Crystal record: Ta3SnTe6 (P63/mcm)

This crystal was built from Ta3SnS6 (P63/mcm) by replacing S by Te.

How was it computed?
PBE: plane-wave DFT (VASP), gave the structure
MACE-MPA-0: machine-learned potential, relaxed for itself

Computing times, on virtual CPUs of a shared server
Method | k-points | One run
PBE (VASP) | 7×7×2 | 3.5 min on 8 CPUs
MACE-MPA-0 | n/a | under 1 s on 1 CPU
One run is the wall time to compute the 20-atom cell from scratch, at fixed geometry with those k-points, plus any analysis of its bands, orbitals and charges, which differs between methods.

The density of states is a broadened average over interpolated bands, and can be 20% or more from the value at the Fermi level itself. The orbitals' densities at the program's own Fermi level add up to more than the PBE density of states. Two such values in three are over 10% too low, and some by half.

Where are the atoms?
The crystal is hexagonal (P63/mcm). Its primitive cell in fractional coordinates:
a, b, c = 6.482, 6.482, 16.35 Å; α, β, γ = 90°, 90°, 120°
Te 0.3369 0 0.14
Te 0 0.3369 0.14
Te 0.6631 0.6631 0.14
Te 0.3369 0.3369 0.64
Te 0.6631 0.6631 0.36
Te 0.6631 0 0.64
Te 0 0.6631 0.64
Te 0 0.6631 0.86
Te 0.3369 0.3369 0.86
Te 0 0.3369 0.36
Te 0.3369 0 0.36
Te 0.6631 0 0.86
Sn 0 0 0.5
Sn 0 0 0
Ta 0.3333 0.6667 0.25
Ta 0.6667 0.3333 0.75
Ta 0.6667 0.3333 0.25
Ta 0.3333 0.6667 0.75
Ta 0 0 0.25
Ta 0 0 0.75

What is known of its stability?
At 0 K, MACE-MPA-0 finds no imaginary vibration in a supercell of 80 atoms.

What does the calculation predict?
Formation energy (eV/atom): PBE gives −0.287, MACE-MPA-0 gives −0.266
Volume per atom (Å³): PBE gives 29.75, MACE-MPA-0 gives 29.65
Bulk modulus (GPa): MACE-MPA-0 gives 34
Density of states within 0.4 eV of E_F (states/eV per atom): PBE gives 0.38

It has no band gap in PBE, and the states at the Fermi level are mainly Ta d.